Computed properties of YGa4InN6 (C2/m)

This crystal was modelled from YSc4InN6 (C2/m; itself made from ScN by substitution) by replacing Sc by Ga.

Method
The geometry is from LDA (VASP, 520 eV cutoff) under symmetry constraints. Values from the machine-learned potential PET-OMat-S follow a separate relaxation.

Computing times, on virtual CPUs of a shared server
Method | k-points | One run
LDA (VASP) | 7×5×7 | 2.5 min on 4 CPUs
PET-OMat-S | n/a | under 1 s on 1 CPU
One run is the wall time to compute the 12-atom cell from scratch, at fixed geometry with those k-points, plus any analysis of its bands, orbitals and charges, which differs between methods.

A machine-learned potential finds that this structure, once disturbed, distorts and gains at least 284 meV per atom.

Structure
data_YGa4InN6
_symmetry_space_group_name_H-M 'C2/m'
_symmetry_Int_Tables_number 12
_cell_length_a 16.026
_cell_length_b 3.119
_cell_length_c 5.321
_cell_angle_alpha 90
_cell_angle_beta 108.89
_cell_angle_gamma 90
loop_
_atom_site_label
_atom_site_fract_x
_atom_site_fract_y
_atom_site_fract_z
N1 0.096 0 0.7529
N2 0.5944 0 0.2664
N3 0.247 0 0.2443
Ga1 0.6728 0 0.0028
Ga2 0.1692 0 0.4989
Y1 0 0 0
In1 0 0.5 0.5

Y has 6 N at 2.31 to 2.32 Å; In has 6 N at 2.25 to 2.30 Å; Ga has 6 N at 2.06 to 2.22 Å.

Properties
Property | Method and value
Band gap (eV) | LDA gives 1.09
Formation energy (eV/atom) | LDA gives −0.533, PET-OMat-S gives −0.216
Volume per atom (Å³) | LDA gives 10.48, PET-OMat-S gives 11.14
Harmonic-mean electron mass (m_e) | LDA gives 0.335

In LDA the gap is indirect; the valence edge is mainly N p; the conduction edge is mainly Ga s and In s.

Stability
At 0 K, PET-OMat-S finds it unstable, with imaginary vibration at the zone centre (down to 128i cm⁻¹).